Relaxed structures: LaRu4P12

In LaRu4P12, every P atom was replaced by As or Sb. Each began in the structure of LaRu4P12, and the atoms and the lattice relaxed within its symmetry.

LaRu4Sb12 (Im-3), relaxed in PBEsol (GPAW):
{"group": "Im-3", "cell": {"a": 9.25}, "sites": [["La", "2a", 0, 0, 0], ["Ru", "8c", 0.25, 0.25, 0.25], ["Sb", "24g", 0, 0.3409, 0.1586]]}

LaRu4As12 (Im-3), held on the lattice of LaRu4P12, relaxed in PBEsol (GPAW):
{"group": "Im-3", "cell": {"a": 8.037}, "sites": [["As", "24g", 0, 0.3518, 0.1498], ["La", "2a", 0, 0, 0], ["Ru", "8c", 0.25, 0.25, 0.25]]}
